Orthorhombic Ta6Cr3Ni3C2 from first principles

The starting structure is Materials Project mp-1218085.

Method
VASP relaxed the atoms and the lattice in PBE, with PBE PAW potentials (C, Cr_pv, Ni_pv, Ta_pv), a 520 eV cutoff, Gaussian smearing of 0.1 eV and 5×5×5 k-points along the computed cell's own vectors. The spins are collinear and spin–orbit coupling is left out, so no moment has an orbital part. An atom's moment is the part within a sphere round it, so the atoms' moments needn't add up to the cell's.

Computing times, on virtual CPUs of a shared server
Method | k-points | Work | Runs | Total CPU time
PBE (VASP) | 5×5×5 | 1 cell of 28 atoms, relaxed | 4 | 21 h
A total includes any relaxation, mostly from another method's geometry, and further runs for band edges, spin states, other properties or references, whose cells and meshes can differ.

The PBE formation energy is against the pure elements, each relaxed by the same method, and has no fitted corrections. In a test on known compounds, such values lay typically 0.05 eV per atom from measured enthalpies, and over 0.18 in one case of ten. It doesn't show whether the crystal is stable against other compounds.

Structure
The crystal is orthorhombic, Imm2 (No. 44), with a = 8.033 Å, b = 8.102 Å, c = 11.441 Å. These and the sites are of the conventional cell, and the computed one has 28 atoms.

Element | Site | Position | Spin moment in PBE (μB)
C | 4d | 0, 0.2505, 0.9991 | 0.00
C | 4c | 0.2497, 0, 0.7494 | 0.00
Cr | 4d | 0, 0.2528, 0.5014 | 0.00
Cr | 4c | 0.2458, 0, 0.2476 | 0.00
Cr | 4d | 0, 0.1531, 0.3009 | 0.00
Ni | 4c | 0.1581, 0, 0.4558 | 0.00
Ni | 4d | 0, 0.3440, 0.7032 | 0.00
Ni | 4c | 0.3409, 0, 0.0445 | 0.00
Ta | 2a | 0, 0, 0.0715 | 0.00
Ta | 2a | 0, 0, 0.6811 | 0.00
Ta | 8e | 0.3051, 0.3055, 0.3737 | 0.00
Ta | 2b | 1/2, 0, 0.4331 | 0.00
Ta | 2b | 0, 1/2, 0.3176 | 0.00
Ta | 8e | 0.1917, 0.3078, 0.1246 | 0.00

Results
Property | Method and value
Net spin moment of the 28-atom cell | PBE gives 0.00 μB
Formation energy | PBE gives −0.333 eV/atom
Volume | PBE gives 13.30 Å³ per atom

In PBE the state given has no atom with a moment of 0.1 μB or more, and no gap or one of under 0.1 eV. Its spins started with sizes of 3 μB on Cr and 1.5 μB on Ni. The crystal was first relaxed from a start with parallel spins, and two other patterns of signs were then tried at that geometry. Both ended with much the same moments as the first. An order that wasn't tried may lie lower. The relaxation kept the symmetry of the atoms and their starting spins. Any distortions of under 0.02 Å were then averaged out.